Relaxed structures: Ta4WC2N3

In Ta4WC2N3, every W atom was replaced by Ti or V. Each began in the structure of Ta4WC2N3, and the atoms and the lattice relaxed within its symmetry.

Ta4WC2N3 (P3m1), relaxed in LDA (VASP):
{"group": "P3m1", "cell": {"a": 2.927, "c": 14.249}, "sites": [["C", "1c", "2/3", "1/3", 0.1995], ["C", "1c", "2/3", "1/3", 0.6061], ["N", "1c", "2/3", "1/3", 0.4012], ["N", "1c", "2/3", "1/3", 0.7976], ["N", "1c", "2/3", "1/3", 0.9963], ["Ta", "1a", 0, 0, 0.1006], ["Ta", "1a", 0, 0, 0.2989], ["Ta", "1a", 0, 0, 0.5008], ["Ta", "1a", 0, 0, 0.8991], ["W", "1a", 0, 0, 0.6999]]}

Ta4WC2N3 (P3m1), relaxed in rSCAN (VASP):
{"group": "P3m1", "cell": {"a": 2.951, "c": 14.366}, "sites": [["C", "1c", "2/3", "1/3", 0.1995], ["C", "1c", "2/3", "1/3", 0.6067], ["N", "1c", "2/3", "1/3", 0.4014], ["N", "1c", "2/3", "1/3", 0.7971], ["N", "1c", "2/3", "1/3", 0.996], ["Ta", "1a", 0, 0, 0.101], ["Ta", "1a", 0, 0, 0.2986], ["Ta", "1a", 0, 0, 0.5012], ["Ta", "1a", 0, 0, 0.8989], ["W", "1a", 0, 0, 0.6996]]}

Ta4WC2N3 (P3m1), relaxed in mBEEF (VASP):
{"group": "P3m1", "cell": {"a": 2.934, "c": 14.278}, "sites": [["C", "1c", "2/3", "1/3", 0.1995], ["C", "1c", "2/3", "1/3", 0.6062], ["N", "1c", "2/3", "1/3", 0.4013], ["N", "1c", "2/3", "1/3", 0.7973], ["N", "1c", "2/3", "1/3", 0.996], ["Ta", "1a", 0, 0, 0.1013], ["Ta", "1a", 0, 0, 0.2985], ["Ta", "1a", 0, 0, 0.5011], ["Ta", "1a", 0, 0, 0.8992], ["W", "1a", 0, 0, 0.6995]]}

Ta4WC2N3 (P3m1), relaxed in HSE06 (our DFT code):
{"group": "P3m1", "cell": {"a": 2.943, "c": 14.323}, "sites": [["C", "1c", "2/3", "1/3", 0.1995], ["C", "1c", "2/3", "1/3", 0.6069], ["N", "1c", "2/3", "1/3", 0.4011], ["N", "1c", "2/3", "1/3", 0.7971], ["N", "1c", "2/3", "1/3", 0.9961], ["Ta", "1a", 0, 0, 0.1009], ["Ta", "1a", 0, 0, 0.2985], ["Ta", "1a", 0, 0, 0.501], ["Ta", "1a", 0, 0, 0.8991], ["W", "1a", 0, 0, 0.6997]]}

Ta4WC2N3 (P3m1), relaxed in vdW-DF (SIESTA):
{"group": "P3m1", "cell": {"a": 2.992, "c": 14.552}, "sites": [["C", "1c", "2/3", "1/3", 0.1995], ["C", "1c", "2/3", "1/3", 0.6061], ["N", "1c", "2/3", "1/3", 0.4013], ["N", "1c", "2/3", "1/3", 0.7976], ["N", "1c", "2/3", "1/3", 0.9963], ["Ta", "1a", 0, 0, 0.1013], ["Ta", "1a", 0, 0, 0.2984], ["Ta", "1a", 0, 0, 0.5011], ["Ta", "1a", 0, 0, 0.8992], ["W", "1a", 0, 0, 0.6992]]}

Ta4TiC2N3 (P3m1), spin-polarized, relaxed in PBEsol (our DFT code):
{"group": "P3m1", "cell": {"a": 2.96, "c": 14.122}, "sites": [["C", "1c", "2/3", "1/3", 0.1996], ["C", "1c", "2/3", "1/3", 0.6033], ["N", "1c", "2/3", "1/3", 0.402], ["N", "1c", "2/3", "1/3", 0.8], ["N", "1c", "2/3", "1/3", 0.9957], ["Ta", "1a", 0, 0, 0.0998], ["Ta", "1a", 0, 0, 0.3001], ["Ta", "1a", 0, 0, 0.5048], ["Ta", "1a", 0, 0, 0.8959], ["Ti", "1a", 0, 0, 0.6987]]}

Ta4TiC2N3 (P3m1), spin-polarized, relaxed in LDA (VASP):
{"group": "P3m1", "cell": {"a": 2.946, "c": 14.047}, "sites": [["C", "1c", "2/3", "1/3", 0.1996], ["C", "1c", "2/3", "1/3", 0.6038], ["N", "1c", "2/3", "1/3", 0.4022], ["N", "1c", "2/3", "1/3", 0.7995], ["N", "1c", "2/3", "1/3", 0.9955], ["Ta", "1a", 0, 0, 0.0995], ["Ta", "1a", 0, 0, 0.3003], ["Ta", "1a", 0, 0, 0.5051], ["Ta", "1a", 0, 0, 0.8956], ["Ti", "1a", 0, 0, 0.699]]}

Ta4TiC2N3 (P3m1), spin-polarized, relaxed in HSE06 (our DFT code):
{"group": "P3m1", "cell": {"a": 2.967, "c": 14.138}, "sites": [["C", "1c", "2/3", "1/3", 0.1997], ["C", "1c", "2/3", "1/3", 0.603], ["N", "1c", "2/3", "1/3", 0.402], ["N", "1c", "2/3", "1/3", 0.7999], ["N", "1c", "2/3", "1/3", 0.996], ["Ta", "1a", 0, 0, 0.1001], ["Ta", "1a", 0, 0, 0.2997], ["Ta", "1a", 0, 0, 0.5052], ["Ta", "1a", 0, 0, 0.8961], ["Ti", "1a", 0, 0, 0.6984]]}

Ta4VC2N3 (P3m1), relaxed in PBEsol (our DFT code):
{"group": "P3m1", "cell": {"a": 2.933, "c": 14.052}, "sites": [["C", "1c", "2/3", "1/3", 0.1994], ["C", "1c", "2/3", "1/3", 0.6092], ["N", "1c", "2/3", "1/3", 0.404], ["N", "1c", "2/3", "1/3", 0.7949], ["N", "1c", "2/3", "1/3", 0.9939], ["Ta", "1a", 0, 0, 0.0988], ["Ta", "1a", 0, 0, 0.3005], ["Ta", "1a", 0, 0, 0.507], ["Ta", "1a", 0, 0, 0.8933], ["V", "1a", 0, 0, 0.6991]]}

Ta4VC2N3 (P3m1), relaxed in LDA (VASP):
{"group": "P3m1", "cell": {"a": 2.92, "c": 13.986}, "sites": [["C", "1c", "2/3", "1/3", 0.1994], ["C", "1c", "2/3", "1/3", 0.6096], ["N", "1c", "2/3", "1/3", 0.4041], ["N", "1c", "2/3", "1/3", 0.7944], ["N", "1c", "2/3", "1/3", 0.9937], ["Ta", "1a", 0, 0, 0.0985], ["Ta", "1a", 0, 0, 0.3007], ["Ta", "1a", 0, 0, 0.5071], ["Ta", "1a", 0, 0, 0.893], ["V", "1a", 0, 0, 0.6993]]}

Ta4VC2N3 (P3m1), relaxed in rSCAN (VASP):
{"group": "P3m1", "cell": {"a": 2.95, "c": 14.116}, "sites": [["C", "1c", "2/3", "1/3", 0.1994], ["C", "1c", "2/3", "1/3", 0.6092], ["N", "1c", "2/3", "1/3", 0.4039], ["N", "1c", "2/3", "1/3", 0.7953], ["N", "1c", "2/3", "1/3", 0.994], ["Ta", "1a", 0, 0, 0.0991], ["Ta", "1a", 0, 0, 0.3002], ["Ta", "1a", 0, 0, 0.5071], ["Ta", "1a", 0, 0, 0.8932], ["V", "1a", 0, 0, 0.6986]]}

Ta4VC2N3 (P3m1), relaxed in mBEEF (VASP):
{"group": "P3m1", "cell": {"a": 2.933, "c": 14.037}, "sites": [["C", "1c", "2/3", "1/3", 0.1996], ["C", "1c", "2/3", "1/3", 0.608], ["N", "1c", "2/3", "1/3", 0.4037], ["N", "1c", "2/3", "1/3", 0.7961], ["N", "1c", "2/3", "1/3", 0.9943], ["Ta", "1a", 0, 0, 0.0995], ["Ta", "1a", 0, 0, 0.3001], ["Ta", "1a", 0, 0, 0.5067], ["Ta", "1a", 0, 0, 0.8937], ["V", "1a", 0, 0, 0.6981]]}

Ta4VC2N3 (P3m1), relaxed in HSE06 (our DFT code):
{"group": "P3m1", "cell": {"a": 2.939, "c": 14.051}, "sites": [["C", "1c", "2/3", "1/3", 0.1996], ["C", "1c", "2/3", "1/3", 0.6098], ["N", "1c", "2/3", "1/3", 0.4042], ["N", "1c", "2/3", "1/3", 0.7947], ["N", "1c", "2/3", "1/3", 0.994], ["Ta", "1a", 0, 0, 0.099], ["Ta", "1a", 0, 0, 0.3003], ["Ta", "1a", 0, 0, 0.5074], ["Ta", "1a", 0, 0, 0.893], ["V", "1a", 0, 0, 0.6981]]}

Ta4VC2N3 (P3m1), relaxed in vdW-DF (SIESTA):
{"group": "P3m1", "cell": {"a": 2.99, "c": 14.306}, "sites": [["C", "1c", "2/3", "1/3", 0.1995], ["C", "1c", "2/3", "1/3", 0.6081], ["N", "1c", "2/3", "1/3", 0.4037], ["N", "1c", "2/3", "1/3", 0.7961], ["N", "1c", "2/3", "1/3", 0.9943], ["Ta", "1a", 0, 0, 0.0995], ["Ta", "1a", 0, 0, 0.3], ["Ta", "1a", 0, 0, 0.5068], ["Ta", "1a", 0, 0, 0.8937], ["V", "1a", 0, 0, 0.6983]]}
